Crystal record: Cr2Mn2O7 (Fdd2)

The starting structure is that of Cu2V2O7 (Fdd2), with Cu replaced by Mn, and V replaced by Cr.

VASP relaxed the atoms and the lattice in PBE+U, with PBE PAW potentials (O, Cr_pv, Mn_pv), a 520 eV cutoff, Gaussian smearing of 0.05 eV, U = 3.7 eV on Cr d, U = 3.9 eV on Mn d and 5×5×5 k-points along the computed cell's own vectors. r2SCAN was run once at that geometry, with no U, from the same starting spins. Its potential for Cr has the 3p shell in the core. The spins are collinear and spin–orbit coupling is left out, so no moment has an orbital part. An atom's moment is the part within a sphere round it, so the atoms' moments needn't add up to the cell's. In a test, such moments on V to Ni lay typically 0.2 to 0.4 μB from measured ordered moments. In a test, a search of spin orders like the one below ended with antiparallel spins for three in four known antiferromagnets, and with parallel ones for seven in eight ferromagnets.

Computing times, on virtual CPUs of a shared server
Method | k-points | Work | Runs | Total CPU time
PBE+U (VASP) | 5×5×5 | 1 cell of 22 atoms, relaxed | 6 | 5.9 h
r2SCAN (VASP) | 5×5×5 | 1 cell of 22 atoms, fixed geometry | 1 | 68 min
A total includes any relaxation, mostly from another method's geometry, and further runs for band edges, spin states, other properties or references, whose cells and meshes can differ.

A machine-learned potential finds that the relaxed structure, once disturbed, distorts and gains about 19 meV per atom or more. In a metal, r2SCAN tends to overstate moments. The PBE+U formation energy is against the pure elements, each relaxed by the same method but with no U on Cr or Mn. It includes the fitted corrections of Wang et al. (2021) that the Materials Project uses: −0.687 eV for each O, −1.999 eV for each Cr and −1.668 eV for each Mn. In a test on known compounds, such values lay typically 0.05 eV per atom from measured enthalpies, and over 0.18 in one case of ten. It doesn't show whether the crystal is stable against other compounds.

Property | Method and value
Net spin moment of the 22-atom cell | PBE+U gives 24.00 μB, r2SCAN gives 24.00 μB
Formation energy | PBE+U gives −1.905 eV/atom
Volume | PBE+U gives 12.59 Å³ per atom

In PBE+U the state given has parallel spins, and no gap or one of under 0.1 eV. Its spins started with sizes of 4 μB on Cr and 5 μB on Mn. The crystal was first relaxed from a start with parallel spins, and two other patterns of signs were then tried at that geometry. The first state is the one given. The nearest other had antiparallel spins that cancel, and lay 78 meV per atom of Cr or Mn above it. An order that wasn't tried may lie lower. The relaxation kept the symmetry of the atoms and their starting spins. Any distortions of under 0.02 Å were then averaged out.

The crystal is orthorhombic, Fdd2 (No. 43), with a = 7.957 Å, b = 20.651 Å, c = 6.741 Å. These and the sites are of the conventional cell, and the computed one has 22 atoms.

Element | Site | Position | Spin moment in PBE+U (μB) | Spin moment in r2SCAN (μB)
O | 8a | 0, 0, 0.6488 | −0.06 | 0.00
O | 16b | 0.3149, 0.1591, 0.2170 | −0.10 | −0.04
O | 16b | 0.1409, 0.1071, 0.5232 | −0.13 | −0.07
O | 16b | 0.0890, 0.2375, 0.5123 | −0.11 | −0.05
Cr | 16b | 0.1021, 0.3067, 0.0006 | 2.11 | 1.94
Mn | 16b | 0.0676, 0.0748, 0.2550 | 4.10 | 4.00